Monoclinic Zr4Cu from first principles

Zr4Cu was built from Zr4Ag (C2/m) by replacing Ag by Cu.

The geometry is from r2SCAN (VASP, 520 eV cutoff) under symmetry constraints. Values from PBEsol (Quantum ESPRESSO) and the machine-learned potential PET-OMAD-S follow a separate relaxation.

Computing times, on virtual CPUs of a shared Intel Xeon server
Method | k-points | One run
r2SCAN (VASP) | 13×13×13 | not given
r2SCAN (GPAW) | 13×13×13 | 30 min on 8 CPUs
PBEsol (Quantum ESPRESSO) | 13×13×13 | not given
PET-OMAD-S | n/a | under 1 s on 1 CPU
One run is the wall time to compute the 5-atom cell from scratch, at fixed geometry with those k-points, plus any analysis of its bands, orbitals and charges, which differs between methods.

A machine-learned potential finds that this structure, once disturbed, distorts and gains at least 14 meV per atom. The density of states is a broadened average over interpolated bands, and can be 20% or more from the value at the Fermi level itself.

The crystal is monoclinic (C2/m). Its primitive cell in extended XYZ format, in Å:
5
Lattice="0 -3.2261 0 -5.5727 1.613 0.1162 -0.5253 1.613 -5.8021" pbc="T T T"
Zr -2.026 -1.613 -1.036
Zr -4.072 1.613 -4.65
Zr -4.579 0 -2.053
Zr -1.519 0 -3.633
Cu 0 0 0

Property | Method and value
Formation energy (eV/atom) | r2SCAN gives −0.027, PBEsol gives −0.044, PET-OMAD-S gives −0.056
Volume per atom (Å³) | r2SCAN gives 20.90, PBEsol gives 20.03, PET-OMAD-S gives 20.11
Density of states at E_F (states/eV per atom) | r2SCAN gives 1.02, PBEsol gives 1.08

It has no band gap in r2SCAN, and the states at the Fermi level are mainly Zr d.

At 0 K, PET-OMAD-S finds almost no stiffness against one strain.